Relaxed structures: WO3

In WO3, every O atom was replaced by S or Se. Each began in the structure of WO3, and the atoms and the lattice relaxed within its symmetry.

WSe3 (P4/ncc), unstable to distortion according to a learned potential, relaxed in PBEsol:
{"group": "P4/ncc", "origin": 2, "cell": {"a": 6.169, "c": 11.979}, "sites": [["Se", "4c", 0.25, 0.25, 0.0087], ["Se", "8f", 0.1032, 0.6032, 0.25], ["W", "4c", 0.25, 0.25, 0.196]]}
